Relaxed structures: HfS3

A uniaxial stress strained HfS3 along [001]. Positive strain is tensile. The atoms and the rest of the lattice relaxed, so that the only stress is the imposed one.

HfS3 (P21/m), -1% uniaxial strain along [001], relaxed in PBE+D3(BJ) (VASP):
{"group": "P2_1/m", "cell": {"a": 5.049, "b": 3.577, "c": 8.787, "beta": 96.86}, "sites": [["Hf", "2e", 0.2827, 0.75, 0.6573], ["S", "2e", 0.1181, 0.25, 0.837], ["S", "2e", 0.238, 0.25, 0.4446], ["S", "2e", 0.4701, 0.75, 0.1687]]}

HfS3 (P21/m), -2% uniaxial strain along [001], relaxed in PBE+D3(BJ) (VASP):
{"group": "P2_1/m", "cell": {"a": 5.055, "b": 3.582, "c": 8.698, "beta": 96.62}, "sites": [["Hf", "2e", 0.2816, 0.75, 0.6581], ["S", "2e", 0.1171, 0.25, 0.8396], ["S", "2e", 0.2382, 0.25, 0.4438], ["S", "2e", 0.4719, 0.75, 0.1675]]}

HfS3 (P21/m), -3% uniaxial strain along [001], relaxed in PBE+D3(BJ) (VASP):
{"group": "P2_1/m", "cell": {"a": 5.061, "b": 3.587, "c": 8.609, "beta": 96.42}, "sites": [["Hf", "2e", 0.2807, 0.75, 0.6588], ["S", "2e", 0.1167, 0.25, 0.8421], ["S", "2e", 0.2382, 0.25, 0.443], ["S", "2e", 0.4733, 0.75, 0.1665]]}

HfS3 (P21/m), -3% uniaxial strain along [001], other dimensions held, relaxed in PBE+D3(BJ) (VASP):
{"group": "P2_1/m", "cell": {"a": 5.043, "b": 3.573, "c": 8.609, "beta": 96.92}, "sites": [["Hf", "2e", 0.2826, 0.75, 0.6593], ["S", "2e", 0.1201, 0.25, 0.8429], ["S", "2e", 0.2376, 0.25, 0.4429], ["S", "2e", 0.4682, 0.75, 0.1655]]}
